Relaxed structures: C28H32CdO9

Hydrostatic pressure was applied to C28H32CdO9. The atoms and the lattice relaxed at each pressure.

C28H32CdO9 (C2), relaxed in r2SCAN+D3(BJ):
{"group": "C2", "cell": {"a": 29.685, "b": 5.629, "c": 7.625, "beta": 94.83}, "sites": [["C", "4c", 0.0562, 0.3092, 0.2004], ["C", "4c", 0.0762, 0.4074, 0.5206], ["C", "4c", 0.0808, 0.479, 0.3304], ["C", "4c", 0.1295, 0.5083, 0.2877], ["C", "4c", 0.1416, 0.7121, 0.1945], ["C", "4c", 0.1435, 0.2047, 0.866], ["C", "4c", 0.1624, 0.3432, 0.3384], ["C", "4c", 0.1854, 0.7506, 0.1581], ["C", "4c", 0.2015, 0.9734, 0.7564], ["C", "4c", 0.2078, 0.3781, 0.3019], ["C", "4c", 0.2133, 0.7621, 0.6707], ["C", "4c", 0.2199, 0.5877, 0.212], ["C", "4c", 0.2345, 0.1324, 0.8171], ["C", "4c", 0.2426, 0.2154, 0.3563], ["Cd", "2a", 0, 0.0213, 0], ["H", "4c", 0.0193, 0.959, 0.4384], ["H", "4c", 0.0319, 0.7552, 0.7279], ["H", "4c", 0.0407, 0.3975, 0.547], ["H", "4c", 0.0476, 0.6177, 0.908], ["H", "4c", 0.0643, 0.651, 0.3049], ["H", "4c", 0.0915, 0.2345, 0.5498], ["H", "4c", 0.093, 0.5383, 0.6088], ["H", "4c", 0.1071, 0.1928, 0.8691], ["H", "4c", 0.1157, 0.8414, 0.1537], ["H", "4c", 0.1523, 0.3684, 0.8003], ["H", "4c", 0.1542, 0.1839, 0.4093], ["H", "4c", 0.1594, 0.2068, 0.0004], ["H", "4c", 0.1866, 0.6413, 0.6241], ["H", "4c", 0.1947, 0.9098, 0.0908], ["H", "4c", 0.2265, 0.2943, 0.8844], ["H", "4c", 0.234, 0.0537, 0.4224], ["O", "2b", 0, 0.8527, 0.5], ["O", "4c", 0.0414, 0.113, 0.2553], ["O", "4c", 0.0425, 0.7738, 0.8517], ["O", "4c", 0.0501, 0.3638, 0.0398], ["O", "4c", 0.1567, 0.0009, 0.7723]]}

C28H32CdO9 (C2), relaxed in rVV10:
{"group": "C2", "cell": {"a": 29.877, "b": 5.644, "c": 7.638, "beta": 94.82}, "sites": [["C", "4c", 0.0566, 0.3076, 0.2008], ["C", "4c", 0.0763, 0.4084, 0.5224], ["C", "4c", 0.0809, 0.4792, 0.3312], ["C", "4c", 0.1296, 0.509, 0.2886], ["C", "4c", 0.1417, 0.7137, 0.1953], ["C", "4c", 0.143, 0.2074, 0.8667], ["C", "4c", 0.1625, 0.3428, 0.3388], ["C", "4c", 0.1855, 0.7521, 0.1582], ["C", "4c", 0.2014, 0.9738, 0.7561], ["C", "4c", 0.2079, 0.3776, 0.3018], ["C", "4c", 0.2132, 0.7612, 0.671], ["C", "4c", 0.22, 0.5883, 0.2116], ["C", "4c", 0.2344, 0.1332, 0.8173], ["C", "4c", 0.2427, 0.2141, 0.3559], ["Cd", "2a", 0, 0.0133, 0], ["H", "4c", 0.0196, 0.9582, 0.4382], ["H", "4c", 0.0324, 0.7538, 0.7247], ["H", "4c", 0.0407, 0.3986, 0.5486], ["H", "4c", 0.0484, 0.614, 0.9064], ["H", "4c", 0.0644, 0.6517, 0.3052], ["H", "4c", 0.0916, 0.235, 0.5527], ["H", "4c", 0.0929, 0.5407, 0.6108], ["H", "4c", 0.1066, 0.1944, 0.8697], ["H", "4c", 0.1158, 0.8437, 0.1548], ["H", "4c", 0.1518, 0.3724, 0.8011], ["H", "4c", 0.1543, 0.1827, 0.4097], ["H", "4c", 0.159, 0.2081, 0.0016], ["H", "4c", 0.1865, 0.6394, 0.6246], ["H", "4c", 0.1947, 0.912, 0.0906], ["H", "4c", 0.2264, 0.2963, 0.8842], ["H", "4c", 0.2341, 0.0513, 0.4216], ["O", "2b", 0, 0.8508, 0.5], ["O", "4c", 0.0424, 0.1083, 0.2565], ["O", "4c", 0.0442, 0.7719, 0.8488], ["O", "4c", 0.0501, 0.3623, 0.0389], ["O", "4c", 0.1563, 0.0024, 0.771]]}

C28H32CdO9 (C2), at 1.5 GPa, relaxed in r2SCAN+D3(BJ) (doubtful):
{"group": "C2", "cell": {"a": 29.142, "b": 5.43, "c": 7.47, "beta": 94.39}, "sites": [["C", "4c", 0.056, 0.3148, 0.2064], ["C", "4c", 0.0756, 0.4051, 0.5335], ["C", "4c", 0.0803, 0.4865, 0.3414], ["C", "4c", 0.1298, 0.513, 0.2956], ["C", "4c", 0.1399, 0.2041, 0.8738], ["C", "4c", 0.1421, 0.7213, 0.1976], ["C", "4c", 0.1628, 0.3388, 0.345], ["C", "4c", 0.1867, 0.7576, 0.1575], ["C", "4c", 0.1988, 0.9673, 0.7574], ["C", "4c", 0.2089, 0.3712, 0.3039], ["C", "4c", 0.2111, 0.7488, 0.6705], ["C", "4c", 0.2214, 0.587, 0.211], ["C", "4c", 0.2321, 0.1324, 0.8194], ["C", "4c", 0.244, 0.2013, 0.3576], ["Cd", "2a", 0, 0.0172, 0], ["H", "4c", 0.0199, 0.9579, 0.4368], ["H", "4c", 0.0335, 0.7654, 0.7198], ["H", "4c", 0.0394, 0.3939, 0.5612], ["H", "4c", 0.0504, 0.6259, 0.9036], ["H", "4c", 0.0641, 0.6663, 0.318], ["H", "4c", 0.0911, 0.2251, 0.5593], ["H", "4c", 0.0927, 0.5379, 0.6251], ["H", "4c", 0.1029, 0.1931, 0.8761], ["H", "4c", 0.116, 0.8563, 0.1574], ["H", "4c", 0.1496, 0.3754, 0.8103], ["H", "4c", 0.1542, 0.1753, 0.4189], ["H", "4c", 0.1557, 0.2008, 0.0109], ["H", "4c", 0.1841, 0.623, 0.6232], ["H", "4c", 0.1966, 0.9212, 0.0886], ["H", "4c", 0.2239, 0.2993, 0.8889], ["H", "4c", 0.235, 0.0345, 0.425], ["O", "2b", 0, 0.8476, 0.5], ["O", "4c", 0.0427, 0.1053, 0.2583], ["O", "4c", 0.046, 0.7867, 0.8441], ["O", "4c", 0.0489, 0.3778, 0.0445], ["O", "4c", 0.1532, 0.9952, 0.7746]]}

C28H32CdO9 (C2), at 1.5 GPa, relaxed in rVV10:
{"group": "C2", "cell": {"a": 29.29, "b": 5.439, "c": 7.526, "beta": 94.88}, "sites": [["C", "4c", 0.0563, 0.3108, 0.2038], ["C", "4c", 0.0761, 0.4086, 0.53], ["C", "4c", 0.0806, 0.4866, 0.3373], ["C", "4c", 0.13, 0.5135, 0.2923], ["C", "4c", 0.1392, 0.2075, 0.8716], ["C", "4c", 0.1422, 0.7228, 0.1946], ["C", "4c", 0.1631, 0.3385, 0.3421], ["C", "4c", 0.1868, 0.7589, 0.1549], ["C", "4c", 0.1983, 0.969, 0.7552], ["C", "4c", 0.2092, 0.3709, 0.3021], ["C", "4c", 0.2105, 0.7489, 0.6694], ["C", "4c", 0.2216, 0.588, 0.2095], ["C", "4c", 0.2318, 0.134, 0.8192], ["C", "4c", 0.2445, 0.2008, 0.3571], ["Cd", "2a", 0, 0.0009, 0], ["H", "4c", 0.02, 0.9592, 0.4364], ["H", "4c", 0.0343, 0.7622, 0.7168], ["H", "4c", 0.0399, 0.3975, 0.5572], ["H", "4c", 0.0515, 0.6172, 0.9006], ["H", "4c", 0.0641, 0.6664, 0.3124], ["H", "4c", 0.0917, 0.2281, 0.5579], ["H", "4c", 0.0933, 0.544, 0.6206], ["H", "4c", 0.1021, 0.1954, 0.8731], ["H", "4c", 0.116, 0.8582, 0.1537], ["H", "4c", 0.1488, 0.3811, 0.8101], ["H", "4c", 0.1546, 0.1744, 0.4159], ["H", "4c", 0.1551, 0.2011, 0.0088], ["H", "4c", 0.1833, 0.6228, 0.6213], ["H", "4c", 0.1966, 0.923, 0.0856], ["H", "4c", 0.2235, 0.302, 0.888], ["H", "4c", 0.2355, 0.0329, 0.4238], ["O", "2b", 0, 0.848, 0.5], ["O", "4c", 0.0433, 0.0995, 0.258], ["O", "4c", 0.0476, 0.7808, 0.8416], ["O", "4c", 0.049, 0.3703, 0.0405], ["O", "4c", 0.1524, 0.9987, 0.7698]]}

C28H32CdO9 (C2), at 3 GPa, relaxed in r2SCAN+D3(BJ) (doubtful):
{"group": "C2", "cell": {"a": 28.914, "b": 5.35, "c": 7.126, "beta": 91.45}, "sites": [["C", "4c", 0.0554, 0.6527, 0.7576], ["C", "4c", 0.0708, 0.6446, 0.4136], ["C", "4c", 0.0797, 0.5207, 0.602], ["C", "4c", 0.13, 0.497, 0.6607], ["C", "4c", 0.1383, 0.7943, 0.0848], ["C", "4c", 0.1427, 0.2823, 0.7643], ["C", "4c", 0.1629, 0.674, 0.6218], ["C", "4c", 0.1875, 0.2431, 0.8203], ["C", "4c", 0.1975, 0.0355, 0.2263], ["C", "4c", 0.2094, 0.6387, 0.6811], ["C", "4c", 0.2101, 0.2609, 0.3158], ["C", "4c", 0.2223, 0.4167, 0.7787], ["C", "4c", 0.2309, 0.8674, 0.1751], ["C", "4c", 0.2446, 0.8115, 0.6407], ["Cd", "2a", 0, 0.8826, 0], ["H", "4c", 0.021, 0.0484, 0.5701], ["H", "4c", 0.0315, 0.2065, 0.2728], ["H", "4c", 0.0336, 0.6533, 0.3825], ["H", "4c", 0.0484, 0.2995, 0.074], ["H", "4c", 0.066, 0.332, 0.5988], ["H", "4c", 0.0846, 0.8335, 0.4081], ["H", "4c", 0.0868, 0.5338, 0.3054], ["H", "4c", 0.1011, 0.8061, 0.0677], ["H", "4c", 0.1163, 0.1456, 0.7948], ["H", "4c", 0.1478, 0.6197, 0.1546], ["H", "4c", 0.154, 0.8415, 0.5436], ["H", "4c", 0.1542, 0.7988, 0.9483], ["H", "4c", 0.183, 0.3891, 0.3535], ["H", "4c", 0.1978, 0.0743, 0.8919], ["H", "4c", 0.2224, 0.6957, 0.1025], ["H", "4c", 0.2354, 0.9839, 0.5716], ["O", "2b", 0, 0.1611, 0.5], ["O", "4c", 0.0435, 0.5348, 0.902], ["O", "4c", 0.0459, 0.1544, 0.1566], ["O", "4c", 0.0469, 0.8848, 0.7429], ["O", "4c", 0.1515, 0.0052, 0.1944]]}

C28H32CdO9 (C2), at 3 GPa, relaxed in rVV10:
{"group": "C2", "cell": {"a": 29.094, "b": 5.357, "c": 7.199, "beta": 91.31}, "sites": [["C", "4c", 0.0556, 0.6531, 0.7584], ["C", "4c", 0.0713, 0.6454, 0.4154], ["C", "4c", 0.0801, 0.5209, 0.6031], ["C", "4c", 0.1303, 0.4958, 0.6613], ["C", "4c", 0.1379, 0.7897, 0.0855], ["C", "4c", 0.1428, 0.2806, 0.7649], ["C", "4c", 0.1632, 0.6736, 0.6228], ["C", "4c", 0.1876, 0.2419, 0.8215], ["C", "4c", 0.1974, 0.0343, 0.2264], ["C", "4c", 0.2096, 0.6387, 0.6823], ["C", "4c", 0.2099, 0.2608, 0.3157], ["C", "4c", 0.2224, 0.416, 0.7803], ["C", "4c", 0.2309, 0.8667, 0.1739], ["C", "4c", 0.2449, 0.8115, 0.6411], ["Cd", "2a", 0, 0.8925, 0], ["H", "4c", 0.021, 0.0513, 0.5708], ["H", "4c", 0.0325, 0.2115, 0.2755], ["H", "4c", 0.0342, 0.6528, 0.3834], ["H", "4c", 0.05, 0.3056, 0.0766], ["H", "4c", 0.0662, 0.3316, 0.5996], ["H", "4c", 0.0849, 0.8359, 0.4102], ["H", "4c", 0.0877, 0.5344, 0.3083], ["H", "4c", 0.1006, 0.7996, 0.0723], ["H", "4c", 0.1163, 0.1432, 0.795], ["H", "4c", 0.1482, 0.6136, 0.1526], ["H", "4c", 0.153, 0.7975, 0.9478], ["H", "4c", 0.1543, 0.8415, 0.5443], ["H", "4c", 0.1827, 0.3892, 0.3536], ["H", "4c", 0.1978, 0.0724, 0.8932], ["H", "4c", 0.2224, 0.6943, 0.1012], ["H", "4c", 0.2356, 0.9845, 0.572], ["O", "2b", 0, 0.1653, 0.5], ["O", "4c", 0.044, 0.536, 0.9041], ["O", "4c", 0.0468, 0.8874, 0.7424], ["O", "4c", 0.0475, 0.1591, 0.1598], ["O", "4c", 0.1512, 0.0028, 0.1956]]}
